Relaxed structures: TiO2

Films of TiO2 with (001) faces were cut to different thicknesses. Each has the bulk's composition, and bare surfaces. The in-plane lattice was held at the bulk's, and all atoms relaxed.

The (001) surface of TiO2 (Pnma), 4.5 Å film, relaxed in r2SCAN (VASP):
6
Lattice="5.8827 0 0 0 3.7389 0 0 0 16.0402" pbc="T T F"
O 5.818 2.804 6.399
Ti 5.819 0.935 6.975
O 1.41 0.935 8.016
O 4.351 0.935 8.024
Ti 2.878 0.935 9.065
O 2.876 2.804 9.641

The (001) surface of TiO2 (Pnma), 9.0 Å film, relaxed in r2SCAN (VASP):
12
Lattice="5.8827 0 0 0 3.7389 0 0 0 20.5651" pbc="T T F"
O 5.808 2.804 6.386
Ti 5.823 0.935 6.961
O 1.388 0.935 8.011
O 4.382 0.935 8.051
Ti 2.885 0.935 9.05
O 2.798 2.804 9.541
O 3.085 0.935 11.024
Ti 2.998 2.804 11.515
O 1.501 2.804 12.514
O 4.495 2.804 12.554
Ti 0.06 2.804 13.604
O 0.074 0.935 14.18

The (001) surface of TiO2 (Pnma), 13.6 Å film, relaxed in r2SCAN (VASP):
18
Lattice="5.8827 0 0 0 3.7389 0 0 0 25.09" pbc="T T F"
O 5.808 2.804 6.378
Ti 5.842 0.935 6.953
O 1.435 0.935 7.958
O 4.426 0.935 8.083
Ti 2.908 0.935 9.042
O 2.768 2.804 9.53
O 3.138 0.935 11.016
Ti 2.955 2.804 11.504
O 1.416 2.804 12.398
O 4.357 2.804 12.692
Ti 0.014 2.804 13.586
O 0.196 0.935 14.074
O 5.71 2.804 15.56
Ti 5.849 0.935 16.048
O 1.485 0.935 17.007
O 4.377 0.935 17.132
Ti 2.901 0.935 18.137
O 2.866 2.804 18.712

The (001) surface of TiO2 (Pnma), 13.6 Å film, relaxed in PBEsol (GPAW):
18
Lattice="5.8873 0 0 0 3.7199 0 0 0 25.09" pbc="T T F"
O 5.799 2.79 6.384
Ti 5.824 0.93 6.96
O 1.392 0.93 7.987
O 4.385 0.93 8.06
Ti 2.887 0.93 9.043
O 2.729 2.79 9.539
O 3.2 0.93 11.005
Ti 3.005 2.79 11.502
O 1.498 2.79 12.438
O 4.442 2.79 12.653
Ti 0.062 2.79 13.588
O 0.256 0.93 14.085
O 5.673 2.79 15.551
Ti 5.83 0.93 16.047
O 1.441 0.93 17.03
O 4.336 0.93 17.103
Ti 2.88 0.93 18.13
O 2.855 2.79 18.706

The (001) surface of TiO2 (Pnma), 18.1 Å film, relaxed in r2SCAN (VASP):
24
Lattice="5.8827 0 0 0 3.7389 0 0 0 29.615" pbc="T T F"
O 5.8 2.804 6.377
Ti 5.83 0.935 6.952
O 1.416 0.935 7.967
O 4.406 0.935 8.071
Ti 2.895 0.935 9.04
O 2.757 2.804 9.528
O 3.138 0.935 11.013
Ti 2.947 2.804 11.5
O 1.404 2.804 12.382
O 4.347 2.804 12.696
Ti 0.006 2.804 13.58
O 0.214 0.935 14.062
O 5.668 2.804 15.553
Ti 5.877 0.935 16.035
O 1.536 0.935 16.919
O 4.479 0.935 17.233
Ti 2.936 0.935 18.115
O 2.744 2.804 18.602
O 3.126 0.935 20.087
Ti 2.987 2.804 20.575
O 1.476 2.804 21.544
O 4.467 2.804 21.647
Ti 0.052 2.804 22.663
O 0.082 0.935 23.238
